As2SiTeO8 (Pm)

This crystal was derived from Sb2SiWO8 (Pm; itself made from SbAsO4 by substitution) by replacing Sb by As, then replacing W by Te.

rev-vdW-DF2: plane-wave DFT (VASP), gave the structure
G0W0@PBE: many-body GW (VASP), at the rev-vdW-DF2 geometry
HSE06@PBE: hybrid DFT (GPAW), at the rev-vdW-DF2 geometry

Computing times, on virtual CPUs of a shared server
Method | k-points | One run
rev-vdW-DF2 (VASP) | 6×4×5 | not given
MS2 (GPAW) | 6×4×5 | 15 min on 8 CPUs
HSE06@PBE (GPAW) | 3×2×3 | 2.8 min on 4 CPUs
G0W0@PBE (VASP) | 3×2×2 | not given
One run is the wall time to compute the 12-atom cell from scratch, at fixed geometry with those k-points, plus any analysis of its bands, orbitals and charges, which differs between methods.

An atom moved by 0.9 Å as the cell relaxed, so its bonds may not be those that it was built with. A machine-learned potential finds that this structure, once disturbed, distorts and gains at least 70 meV per atom. The G0W0@PBE gap is rough, as its k-mesh is coarse. The HSE06@PBE k-mesh misses a band edge, which was reached by a step of 0.21 eV along the rev-vdW-DF2 bands. Spin-orbit coupling is left out of the properties listed below, though the crystal holds Te. In rev-vdW-DF2, the conduction edge lies off the points of symmetry and was only roughly located, which at times puts the electron mass 10% or more off.

The crystal is monoclinic (Pm). Its primitive cell in extended XYZ format, in Å:
12
Lattice="4.7323 0 0.2075 0 6.8531 0 -0.2073 0 5.4576" pbc="T T T"
O 3.298 1.383 1.846
O 0.879 5.428 3.886
O 0.879 1.426 3.886
O 3.298 5.47 1.846
O 3.944 3.427 5.09
O 0.777 0 0.646
O 1.679 3.427 0.684
O 2.914 0 4.867
Si 1.252 0 4.529
As 0.989 3.427 4.264
As 3.793 0 1
Te 3.449 3.427 1.446

Property | Method and value
Band gap (eV) | rev-vdW-DF2 gives 1.59, G0W0@PBE gives 2.90, HSE06@PBE gives 2.74
Formation energy (eV/atom) | rev-vdW-DF2 gives −1.478
Volume per atom (Å³) | rev-vdW-DF2 gives 14.77
Harmonic-mean electron mass (m_e) | rev-vdW-DF2 gives 0.852
Harmonic-mean hole mass (m_e) | rev-vdW-DF2 gives 0.76

In rev-vdW-DF2 the gap is indirect; the valence edge is mainly O p; the conduction edge is mainly Te p and O p.